Relaxed structures: Ga2B5N6P

In Ga2B5N6P, every Ga atom was replaced by Al or In. Each began in the structure of Ga2B5N6P, and the atoms and the lattice relaxed within its symmetry.

Ga2B5N6P (R3m), relaxed in MS-B86bl (VASP):
{"group": "R3m", "cell": {"a": 2.855, "c": 49.543}, "sites": [["B", "3a", 0, 0, 0.0048], ["B", "3a", 0, 0, 0.1437], ["B", "3a", 0, 0, 0.2824], ["B", "3a", 0, 0, 0.4354], ["B", "3a", 0, 0, 0.8521], ["Ga", "3a", 0, 0, 0.5664], ["Ga", "3a", 0, 0, 0.7194], ["N", "3a", 0, 0, 0.0359], ["N", "3a", 0, 0, 0.1747], ["N", "3a", 0, 0, 0.4664], ["N", "3a", 0, 0, 0.6057], ["N", "3a", 0, 0, 0.7585], ["N", "3a", 0, 0, 0.8827], ["P", "3a", 0, 0, 0.3219]]}

Ga2B5N6P (R3m), relaxed in r2SCAN+SOC (our DFT code):
{"group": "R3m", "cell": {"a": 2.848, "c": 49.33}, "sites": [["B", "3a", 0, 0, 0.0049], ["B", "3a", 0, 0, 0.1438], ["B", "3a", 0, 0, 0.2823], ["B", "3a", 0, 0, 0.4355], ["B", "3a", 0, 0, 0.8522], ["Ga", "3a", 0, 0, 0.5661], ["Ga", "3a", 0, 0, 0.7193], ["N", "3a", 0, 0, 0.036], ["N", "3a", 0, 0, 0.1748], ["N", "3a", 0, 0, 0.4665], ["N", "3a", 0, 0, 0.6055], ["N", "3a", 0, 0, 0.7585], ["N", "3a", 0, 0, 0.8827], ["P", "3a", 0, 0, 0.3219]]}

Ga2B5N6P (R3m), relaxed in HSE12s (our DFT code):
{"group": "R3m", "cell": {"a": 2.831, "c": 49.045}, "sites": [["B", "3a", 0, 0, 0.148], ["B", "3a", 0, 0, 0.5644], ["B", "3a", 0, 0, 0.7178], ["B", "3a", 0, 0, 0.8562], ["B", "3a", 0, 0, 0.995], ["Ga", "3a", 0, 0, 0.2807], ["Ga", "3a", 0, 0, 0.434], ["N", "3a", 0, 0, 0.1174], ["N", "3a", 0, 0, 0.2414], ["N", "3a", 0, 0, 0.3946], ["N", "3a", 0, 0, 0.5334], ["N", "3a", 0, 0, 0.8252], ["N", "3a", 0, 0, 0.9639], ["P", "3a", 0, 0, 0.678]]}

Ga2B5N6P (R3m), relaxed in LDA (CP2K):
{"group": "R3m", "cell": {"a": 2.819, "c": 49.154}, "sites": [["B", "3a", 0, 0, 0.005], ["B", "3a", 0, 0, 0.1438], ["B", "3a", 0, 0, 0.2822], ["B", "3a", 0, 0, 0.4356], ["B", "3a", 0, 0, 0.8519], ["Ga", "3a", 0, 0, 0.5662], ["Ga", "3a", 0, 0, 0.7196], ["N", "3a", 0, 0, 0.0358], ["N", "3a", 0, 0, 0.1747], ["N", "3a", 0, 0, 0.4666], ["N", "3a", 0, 0, 0.6057], ["N", "3a", 0, 0, 0.7588], ["N", "3a", 0, 0, 0.8824], ["P", "3a", 0, 0, 0.3218]]}

Al2B5N6P (R3m), relaxed in PBEsol (our DFT code):
{"group": "R3m", "cell": {"a": 2.81, "c": 48.852}, "sites": [["Al", "3a", 0, 0, 0.2807], ["Al", "3a", 0, 0, 0.4343], ["B", "3a", 0, 0, 0.1475], ["B", "3a", 0, 0, 0.565], ["B", "3a", 0, 0, 0.7188], ["B", "3a", 0, 0, 0.8563], ["B", "3a", 0, 0, 0.994], ["N", "3a", 0, 0, 0.1163], ["N", "3a", 0, 0, 0.2421], ["N", "3a", 0, 0, 0.3953], ["N", "3a", 0, 0, 0.5335], ["N", "3a", 0, 0, 0.8249], ["N", "3a", 0, 0, 0.9628], ["P", "3a", 0, 0, 0.6784]]}

Al2B5N6P (R3m), relaxed in r2SCAN+SOC (our DFT code):
{"group": "R3m", "cell": {"a": 2.825, "c": 48.646}, "sites": [["Al", "3a", 0, 0, 0.5658], ["Al", "3a", 0, 0, 0.7188], ["B", "3a", 0, 0, 0.0055], ["B", "3a", 0, 0, 0.1437], ["B", "3a", 0, 0, 0.2816], ["B", "3a", 0, 0, 0.4348], ["B", "3a", 0, 0, 0.8527], ["N", "3a", 0, 0, 0.0373], ["N", "3a", 0, 0, 0.1752], ["N", "3a", 0, 0, 0.4664], ["N", "3a", 0, 0, 0.6046], ["N", "3a", 0, 0, 0.7575], ["N", "3a", 0, 0, 0.8841], ["P", "3a", 0, 0, 0.322]]}

Al2B5N6P (R3m), relaxed in HSE06 (our DFT code):
{"group": "R3m", "cell": {"a": 2.815, "c": 48.529}, "sites": [["Al", "3a", 0, 0, 0.2812], ["Al", "3a", 0, 0, 0.4342], ["B", "3a", 0, 0, 0.1474], ["B", "3a", 0, 0, 0.5652], ["B", "3a", 0, 0, 0.7184], ["B", "3a", 0, 0, 0.8564], ["B", "3a", 0, 0, 0.9946], ["N", "3a", 0, 0, 0.116], ["N", "3a", 0, 0, 0.2423], ["N", "3a", 0, 0, 0.3953], ["N", "3a", 0, 0, 0.5336], ["N", "3a", 0, 0, 0.8248], ["N", "3a", 0, 0, 0.9627], ["P", "3a", 0, 0, 0.678]]}

Al2B5N6P (R3m), relaxed in HSE12s (our DFT code):
{"group": "R3m", "cell": {"a": 2.805, "c": 48.363}, "sites": [["Al", "3a", 0, 0, 0.5657], ["Al", "3a", 0, 0, 0.7188], ["B", "3a", 0, 0, 0.0055], ["B", "3a", 0, 0, 0.1436], ["B", "3a", 0, 0, 0.2816], ["B", "3a", 0, 0, 0.4348], ["B", "3a", 0, 0, 0.8526], ["N", "3a", 0, 0, 0.0373], ["N", "3a", 0, 0, 0.1752], ["N", "3a", 0, 0, 0.4664], ["N", "3a", 0, 0, 0.6046], ["N", "3a", 0, 0, 0.7576], ["N", "3a", 0, 0, 0.8841], ["P", "3a", 0, 0, 0.322]]}

In2B5N6P (R3m), relaxed in PBEsol (our DFT code):
{"group": "R3m", "cell": {"a": 2.897, "c": 52.713}, "sites": [["B", "3a", 0, 0, 0.1503], ["B", "3a", 0, 0, 0.5614], ["B", "3a", 0, 0, 0.7162], ["B", "3a", 0, 0, 0.8558], ["B", "3a", 0, 0, 0.9958], ["In", "3a", 0, 0, 0.2786], ["In", "3a", 0, 0, 0.4338], ["N", "3a", 0, 0, 0.1225], ["N", "3a", 0, 0, 0.2375], ["N", "3a", 0, 0, 0.3912], ["N", "3a", 0, 0, 0.5327], ["N", "3a", 0, 0, 0.8273], ["N", "3a", 0, 0, 0.9681], ["P", "3a", 0, 0, 0.6788]]}

In2B5N6P (R3m), relaxed in MS-B86bl (VASP):
{"group": "R3m", "cell": {"a": 2.931, "c": 52.769}, "sites": [["B", "3a", 0, 0, 0.1501], ["B", "3a", 0, 0, 0.5616], ["B", "3a", 0, 0, 0.7157], ["B", "3a", 0, 0, 0.8558], ["B", "3a", 0, 0, 0.9964], ["In", "3a", 0, 0, 0.279], ["In", "3a", 0, 0, 0.4336], ["N", "3a", 0, 0, 0.1222], ["N", "3a", 0, 0, 0.2379], ["N", "3a", 0, 0, 0.3911], ["N", "3a", 0, 0, 0.5329], ["N", "3a", 0, 0, 0.8273], ["N", "3a", 0, 0, 0.968], ["P", "3a", 0, 0, 0.6784]]}

In2B5N6P (R3m), relaxed in r2SCAN+SOC (our DFT code):
{"group": "R3m", "cell": {"a": 2.927, "c": 52.376}, "sites": [["B", "3a", 0, 0, 0.0038], ["B", "3a", 0, 0, 0.1442], ["B", "3a", 0, 0, 0.2842], ["B", "3a", 0, 0, 0.4384], ["B", "3a", 0, 0, 0.85], ["In", "3a", 0, 0, 0.5663], ["In", "3a", 0, 0, 0.7209], ["N", "3a", 0, 0, 0.0322], ["N", "3a", 0, 0, 0.1727], ["N", "3a", 0, 0, 0.4671], ["N", "3a", 0, 0, 0.6086], ["N", "3a", 0, 0, 0.7619], ["N", "3a", 0, 0, 0.8779], ["P", "3a", 0, 0, 0.3217]]}

In2B5N6P (R3m), relaxed in HSE06 (our DFT code):
{"group": "R3m", "cell": {"a": 2.921, "c": 52.025}, "sites": [["B", "3a", 0, 0, 0.0038], ["B", "3a", 0, 0, 0.1441], ["B", "3a", 0, 0, 0.2841], ["B", "3a", 0, 0, 0.4382], ["B", "3a", 0, 0, 0.85], ["In", "3a", 0, 0, 0.5664], ["In", "3a", 0, 0, 0.7208], ["N", "3a", 0, 0, 0.0324], ["N", "3a", 0, 0, 0.1729], ["N", "3a", 0, 0, 0.4671], ["N", "3a", 0, 0, 0.6084], ["N", "3a", 0, 0, 0.7618], ["N", "3a", 0, 0, 0.8782], ["P", "3a", 0, 0, 0.3217]]}

In2B5N6P (R3m), relaxed in HSE12s (our DFT code):
{"group": "R3m", "cell": {"a": 2.914, "c": 51.801}, "sites": [["B", "3a", 0, 0, 0.0038], ["B", "3a", 0, 0, 0.1441], ["B", "3a", 0, 0, 0.2841], ["B", "3a", 0, 0, 0.4382], ["B", "3a", 0, 0, 0.8501], ["In", "3a", 0, 0, 0.5663], ["In", "3a", 0, 0, 0.7207], ["N", "3a", 0, 0, 0.0325], ["N", "3a", 0, 0, 0.1729], ["N", "3a", 0, 0, 0.4671], ["N", "3a", 0, 0, 0.6083], ["N", "3a", 0, 0, 0.7617], ["N", "3a", 0, 0, 0.8783], ["P", "3a", 0, 0, 0.3218]]}

In2B5N6P (R3m), relaxed in LDA (CP2K):
{"group": "R3m", "cell": {"a": 2.885, "c": 52.382}, "sites": [["B", "3a", 0, 0, 0.1503], ["B", "3a", 0, 0, 0.5615], ["B", "3a", 0, 0, 0.716], ["B", "3a", 0, 0, 0.8558], ["B", "3a", 0, 0, 0.9962], ["In", "3a", 0, 0, 0.2787], ["In", "3a", 0, 0, 0.4336], ["N", "3a", 0, 0, 0.1225], ["N", "3a", 0, 0, 0.2375], ["N", "3a", 0, 0, 0.391], ["N", "3a", 0, 0, 0.5327], ["N", "3a", 0, 0, 0.8273], ["N", "3a", 0, 0, 0.9682], ["P", "3a", 0, 0, 0.6787]]}

In2B5N6P (R3m), held on the lattice of Ga2B5N6P, relaxed in r2SCAN (our DFT code):
{"group": "R3m", "cell": {"a": 2.848, "c": 49.328}, "sites": [["B", "3a", 0, 0, 0.1503], ["B", "3a", 0, 0, 0.5621], ["B", "3a", 0, 0, 0.7162], ["B", "3a", 0, 0, 0.8561], ["B", "3a", 0, 0, 0.9971], ["In", "3a", 0, 0, 0.2789], ["In", "3a", 0, 0, 0.4328], ["N", "3a", 0, 0, 0.1216], ["N", "3a", 0, 0, 0.2378], ["N", "3a", 0, 0, 0.3912], ["N", "3a", 0, 0, 0.5326], ["N", "3a", 0, 0, 0.8268], ["N", "3a", 0, 0, 0.9679], ["P", "3a", 0, 0, 0.6788]]}

In2B5N6P (R3m), held on the lattice of Ga2B5N6P, relaxed in PBEsol (our DFT code):
{"group": "R3m", "cell": {"a": 2.832, "c": 49.458}, "sites": [["B", "3a", 0, 0, 0.0031], ["B", "3a", 0, 0, 0.1438], ["B", "3a", 0, 0, 0.2836], ["B", "3a", 0, 0, 0.4379], ["B", "3a", 0, 0, 0.8496], ["In", "3a", 0, 0, 0.5673], ["In", "3a", 0, 0, 0.7214], ["N", "3a", 0, 0, 0.032], ["N", "3a", 0, 0, 0.1732], ["N", "3a", 0, 0, 0.4675], ["N", "3a", 0, 0, 0.609], ["N", "3a", 0, 0, 0.7625], ["N", "3a", 0, 0, 0.8783], ["P", "3a", 0, 0, 0.3209]]}

In2B5N6P (R3m), held on the lattice of Ga2B5N6P, relaxed in r2SCAN+SOC (our DFT code):
{"group": "R3m", "cell": {"a": 2.848, "c": 49.33}, "sites": [["B", "3a", 0, 0, 0.1503], ["B", "3a", 0, 0, 0.5621], ["B", "3a", 0, 0, 0.7162], ["B", "3a", 0, 0, 0.8561], ["B", "3a", 0, 0, 0.9971], ["In", "3a", 0, 0, 0.2789], ["In", "3a", 0, 0, 0.4328], ["N", "3a", 0, 0, 0.1215], ["N", "3a", 0, 0, 0.2378], ["N", "3a", 0, 0, 0.3912], ["N", "3a", 0, 0, 0.5326], ["N", "3a", 0, 0, 0.8268], ["N", "3a", 0, 0, 0.9679], ["P", "3a", 0, 0, 0.6788]]}

In2B5N6P (R3m), held on the lattice of Ga2B5N6P, relaxed in HSE06 (our DFT code):
{"group": "R3m", "cell": {"a": 2.839, "c": 49.213}, "sites": [["B", "3a", 0, 0, 0.0029], ["B", "3a", 0, 0, 0.1438], ["B", "3a", 0, 0, 0.2839], ["B", "3a", 0, 0, 0.4378], ["B", "3a", 0, 0, 0.8497], ["In", "3a", 0, 0, 0.5672], ["In", "3a", 0, 0, 0.721], ["N", "3a", 0, 0, 0.0323], ["N", "3a", 0, 0, 0.1733], ["N", "3a", 0, 0, 0.4675], ["N", "3a", 0, 0, 0.6087], ["N", "3a", 0, 0, 0.7621], ["N", "3a", 0, 0, 0.8786], ["P", "3a", 0, 0, 0.3213]]}

In2B5N6P (R3m), held on the lattice of Ga2B5N6P, relaxed in HSE12s (our DFT code):
{"group": "R3m", "cell": {"a": 2.831, "c": 49.049}, "sites": [["B", "3a", 0, 0, 0.003], ["B", "3a", 0, 0, 0.1438], ["B", "3a", 0, 0, 0.2838], ["B", "3a", 0, 0, 0.4378], ["B", "3a", 0, 0, 0.8497], ["In", "3a", 0, 0, 0.5671], ["In", "3a", 0, 0, 0.721], ["N", "3a", 0, 0, 0.0324], ["N", "3a", 0, 0, 0.1733], ["N", "3a", 0, 0, 0.4675], ["N", "3a", 0, 0, 0.6086], ["N", "3a", 0, 0, 0.762], ["N", "3a", 0, 0, 0.8786], ["P", "3a", 0, 0, 0.3213]]}
